Relaxed structures: YScSi2O7

Biaxial strain was applied to YScSi2O7 in the (100) plane. Positive strain is tensile. Indices refer to the conventional cell of the ordered crystal (C2). The atoms and the rest of the lattice relaxed, so that the only stress is the imposed one.

YScSi2O7 (C2), -0.8% biaxial strain in the (100) plane, relaxed in PBEsol (GPAW):
{"group": "C2", "cell": {"a": 6.729, "b": 8.6, "c": 4.666, "beta": 101.26}, "sites": [["O", "2b", 0, 0.0417, 0.5], ["O", "4c", 0.1136, 0.4957, 0.276], ["O", "4c", 0.2167, 0.8402, 0.2248], ["O", "4c", 0.2415, 0.6517, 0.7861], ["Sc", "2a", 0, 0.6863, 0], ["Si", "4c", 0.2225, 0.0013, 0.4154], ["Y", "2a", 0, 0.2943, 0]]}

YScSi2O7 (C2), +0.8% biaxial strain in the (100) plane, relaxed in PBEsol (GPAW):
{"group": "C2", "cell": {"a": 6.658, "b": 8.739, "c": 4.741, "beta": 102.04}, "sites": [["O", "2b", 0, 0.0374, 0.5], ["O", "4c", 0.1116, 0.4972, 0.2803], ["O", "4c", 0.2164, 0.8415, 0.2229], ["O", "4c", 0.2455, 0.6495, 0.7911], ["Sc", "2a", 0, 0.6848, 0], ["Si", "4c", 0.2222, 0.0011, 0.4105], ["Y", "2a", 0, 0.2994, 0]]}

YScSi2O7 (C2), +1.6% biaxial strain in the (100) plane, relaxed in PBEsol (GPAW):
{"group": "C2", "cell": {"a": 6.622, "b": 8.809, "c": 4.779, "beta": 102.42}, "sites": [["O", "2b", 0, 0.0353, 0.5], ["O", "4c", 0.1105, 0.4978, 0.2824], ["O", "4c", 0.2162, 0.8421, 0.222], ["O", "4c", 0.2476, 0.6485, 0.7935], ["Sc", "2a", 0, 0.6841, 0], ["Si", "4c", 0.2221, 0.001, 0.4082], ["Y", "2a", 0, 0.3017, 0]]}

YScSi2O7 (C2), +1.6% biaxial strain in the (100) plane, other dimensions held, relaxed in PBEsol (GPAW):
{"group": "C2", "cell": {"a": 6.697, "b": 8.809, "c": 4.779, "beta": 101.77}, "sites": [["O", "2b", 0, 0.035, 0.5], ["O", "4c", 0.1127, 0.4977, 0.2824], ["O", "4c", 0.2163, 0.8423, 0.2221], ["O", "4c", 0.2473, 0.6486, 0.7928], ["Sc", "2a", 0, 0.6846, 0], ["Si", "4c", 0.2217, 0.0011, 0.4099], ["Y", "2a", 0, 0.3011, 0]]}
